Relaxed structures: NbPd14Al

One point defect at a time was put into NbPd14Al: Nb-on-Pd antisite (site 1 of 5); Pd vacancy (site 4 of 5). The perfect cell has 32 atoms. Its lattice was held, and the atoms relaxed.

NbPd14Al (P4/mmm), relaxed in r2SCAN:
{"group": "P4/mmm", "cell": {"a": 5.539, "c": 7.786}, "sites": [["Al", "1c", 0.5, 0.5, 0], ["Nb", "1a", 0, 0, 0], ["Pd", "1b", 0, 0, 0.5], ["Pd", "1d", 0.5, 0.5, 0.5], ["Pd", "2e", 0, 0.5, 0.5], ["Pd", "2f", 0, 0.5, 0], ["Pd", "8r", 0.2505, 0.2505, 0.2423]]}

NbPd14Al (P4/mmm), relaxed in PBEsol:
{"group": "P4/mmm", "cell": {"a": 5.491, "c": 7.745}, "sites": [["Al", "1c", 0.5, 0.5, 0], ["Nb", "1a", 0, 0, 0], ["Pd", "1b", 0, 0, 0.5], ["Pd", "1d", 0.5, 0.5, 0.5], ["Pd", "2e", 0, 0.5, 0.5], ["Pd", "2f", 0, 0.5, 0], ["Pd", "8r", 0.2505, 0.2505, 0.2439]]}

A neutral Nb-on-Pd antisite (site 1 of 5) in NbPd14Al (P4/mmm), 32-atom cell, relaxed in r2SCAN:
{"group": "I4/mmm", "cell": {"a": 7.834, "c": 15.572}, "sites": [["Al", "4d", 0, 0.5, 0.25], ["Nb", "2a", 0, 0, 0], ["Nb", "4e", 0, 0, 0.253], ["Pd", "2b", 0, 0, 0.5], ["Pd", "4c", 0, 0.5, 0], ["Pd", "8f", 0.25, 0.25, 0.25], ["Pd", "8h", 0.246, 0.246, 0], ["Pd", "16n", 0, 0.247, 0.1277], ["Pd", "16n", 0, 0.2524, 0.3715]]}

A neutral Nb-on-Pd antisite (site 1 of 5) in NbPd14Al (P4/mmm), 32-atom cell, relaxed in PBEsol:
{"group": "I4/mmm", "cell": {"a": 7.765, "c": 15.491}, "sites": [["Al", "4d", 0, 0.5, 0.25], ["Nb", "2a", 0, 0, 0], ["Nb", "4e", 0, 0, 0.2526], ["Pd", "2b", 0, 0, 0.5], ["Pd", "4c", 0, 0.5, 0], ["Pd", "8f", 0.25, 0.25, 0.25], ["Pd", "8h", 0.2472, 0.2472, 0], ["Pd", "16n", 0, 0.2474, 0.127], ["Pd", "16n", 0, 0.2519, 0.3722]]}

A neutral Pd vacancy (site 4 of 5) in NbPd14Al (P4/mmm), 32-atom cell, relaxed in r2SCAN:
{"group": "Fmmm", "cell": {"a": 11.078, "b": 11.078, "c": 15.572}, "sites": [["Al", "8h", 0, 0.2469, 0.5], ["Nb", "8g", 0.248, 0, 0], ["Pd", "4b", 0, 0, 0.5], ["Pd", "8c", 0, 0.25, 0.25], ["Pd", "8d", 0.25, 0, 0.25], ["Pd", "8e", 0.25, 0.25, 0], ["Pd", "8f", 0.25, 0.25, 0.25], ["Pd", "8i", 0, 0, 0.2483], ["Pd", "32p", 0.1214, 0.1225, 0.1159], ["Pd", "32p", 0.1258, 0.1259, 0.3782]]}

A neutral Pd vacancy (site 4 of 5) in NbPd14Al (P4/mmm), 32-atom cell, relaxed in PBEsol:
{"group": "Fmmm", "cell": {"a": 10.982, "b": 10.982, "c": 15.491}, "sites": [["Al", "8h", 0, 0.2493, 0.5], ["Nb", "8g", 0.2471, 0, 0], ["Pd", "4b", 0, 0, 0.5], ["Pd", "8c", 0, 0.25, 0.25], ["Pd", "8d", 0.25, 0, 0.25], ["Pd", "8e", 0.25, 0.25, 0], ["Pd", "8f", 0.25, 0.25, 0.25], ["Pd", "8i", 0, 0, 0.2488], ["Pd", "32p", 0.1218, 0.1228, 0.1177], ["Pd", "32p", 0.1257, 0.1258, 0.3777]]}
